Relaxed structures: SiC

Biaxial strain was applied to SiC in the (10-10) plane. Positive strain is tensile. The atoms and the rest of the lattice relaxed, so that the only stress is the imposed one.

SiC (P3m1), -0.5% biaxial strain in the (10-10) plane, relaxed in PBEsol:
{"group": "Cm", "cell": {"a": 5.342, "b": 3.063, "c": 25.056, "beta": 90.0}, "sites": [["C", "2a", 0.1674, 0.5, 0.225], ["C", "2a", 0.1674, 0.5, 0.025], ["C", "2a", 0.1675, 0.5, 0.6248], ["C", "2a", 0.3319, 0, 0.8248], ["C", "2a", 0.3319, 0, 0.4247], ["C", "2a", 0.3352, 0, 0.1248], ["C", "2a", 0.4997, 0.5, 0.3249], ["C", "2a", 0.4997, 0.5, 0.7251], ["C", "2a", 0.4997, 0.5, 0.525], ["C", "2a", 0.4997, 0.5, 0.9251], ["Si", "2a", 0.0002, 0, 0.0002], ["Si", "2a", 0.0002, 0, 0.6001], ["Si", "2a", 0.167, 0.5, 0.3001], ["Si", "2a", 0.167, 0.5, 0.7001], ["Si", "2a", 0.1679, 0.5, 0.1001], ["Si", "2a", 0.3324, 0, 0.5], ["Si", "2a", 0.3324, 0, 0.9001], ["Si", "2a", 0.3347, 0, 0.2001], ["Si", "2a", 0.4992, 0.5, 0.8001], ["Si", "2a", 0.4992, 0.5, 0.4]]}

SiC (P3m1), +0.5% biaxial strain in the (10-10) plane, relaxed in PBEsol:
{"group": "Cm", "cell": {"a": 5.323, "b": 3.094, "c": 25.308, "beta": 90.0}, "sites": [["C", "2a", 0.1653, 0.5, 0.1751], ["C", "2a", 0.1653, 0.5, 0.5752], ["C", "2a", 0.1685, 0.5, 0.8752], ["C", "2a", 0.3341, 0, 0.7749], ["C", "2a", 0.3341, 0, 0.975], ["C", "2a", 0.3341, 0, 0.3752], ["C", "2a", 0.4997, 0.5, 0.675], ["C", "2a", 0.4997, 0.5, 0.2749], ["C", "2a", 0.4997, 0.5, 0.4749], ["C", "2a", 0.4997, 0.5, 0.0748], ["Si", "2a", 0.0001, 0, 0.9999], ["Si", "2a", 0.0002, 0, 0.4], ["Si", "2a", 0.1658, 0.5, 0.5001], ["Si", "2a", 0.1658, 0.5, 0.0999], ["Si", "2a", 0.168, 0.5, 0.8], ["Si", "2a", 0.3336, 0, 0.7], ["Si", "2a", 0.3336, 0, 0.3], ["Si", "2a", 0.3345, 0, 0.9], ["Si", "2a", 0.4992, 0.5, 0.2], ["Si", "2a", 0.4992, 0.5, 0.6001]]}

SiC (P3m1), +1% biaxial strain in the (10-10) plane, relaxed in PBEsol:
{"group": "Cm", "cell": {"a": 5.314, "b": 3.109, "c": 25.434, "beta": 90.0}, "sites": [["C", "2a", 0.0006, 0, 0.9252], ["C", "2a", 0.0006, 0, 0.5251], ["C", "2a", 0.0006, 0, 0.7252], ["C", "2a", 0.0007, 0, 0.325], ["C", "2a", 0.1651, 0.5, 0.6249], ["C", "2a", 0.1652, 0.5, 0.0251], ["C", "2a", 0.1652, 0.5, 0.2251], ["C", "2a", 0.3297, 0, 0.1249], ["C", "2a", 0.3361, 0, 0.4248], ["C", "2a", 0.3361, 0, 0.8249], ["Si", "2a", 0.0015, 0, 0.3999], ["Si", "2a", 0.0015, 0, 0.8], ["Si", "2a", 0.1643, 0.5, 0.0999], ["Si", "2a", 0.1661, 0.5, 0.7], ["Si", "2a", 0.1661, 0.5, 0.3], ["Si", "2a", 0.3307, 0, 0.2], ["Si", "2a", 0.3351, 0, 0.9], ["Si", "2a", 0.3351, 0, 0.4999], ["Si", "2a", 0.4997, 0.5, 0.6], ["Si", "2a", 0.4997, 0.5, 0.0001]]}

SiC (P3m1), +1% biaxial strain in the (10-10) plane, other dimensions held, relaxed in PBEsol:
{"group": "Cm", "cell": {"a": 5.332, "b": 3.109, "c": 25.434, "beta": 90.0}, "sites": [["C", "2a", 0.0004, 0, 0.9252], ["C", "2a", 0.0004, 0, 0.5251], ["C", "2a", 0.0005, 0, 0.7251], ["C", "2a", 0.0005, 0, 0.325], ["C", "2a", 0.1655, 0.5, 0.6249], ["C", "2a", 0.1656, 0.5, 0.0251], ["C", "2a", 0.1656, 0.5, 0.2251], ["C", "2a", 0.3307, 0, 0.1249], ["C", "2a", 0.3354, 0, 0.4248], ["C", "2a", 0.3354, 0, 0.8249], ["Si", "2a", 0.0011, 0, 0.3999], ["Si", "2a", 0.0011, 0, 0.8], ["Si", "2a", 0.1649, 0.5, 0.1], ["Si", "2a", 0.1663, 0.5, 0.7], ["Si", "2a", 0.1663, 0.5, 0.3], ["Si", "2a", 0.3314, 0, 0.2], ["Si", "2a", 0.3346, 0, 0.9], ["Si", "2a", 0.3346, 0, 0.4999], ["Si", "2a", 0.4998, 0.5, 0.6], ["Si", "2a", 0.4998, 0.5, 0.0001]]}
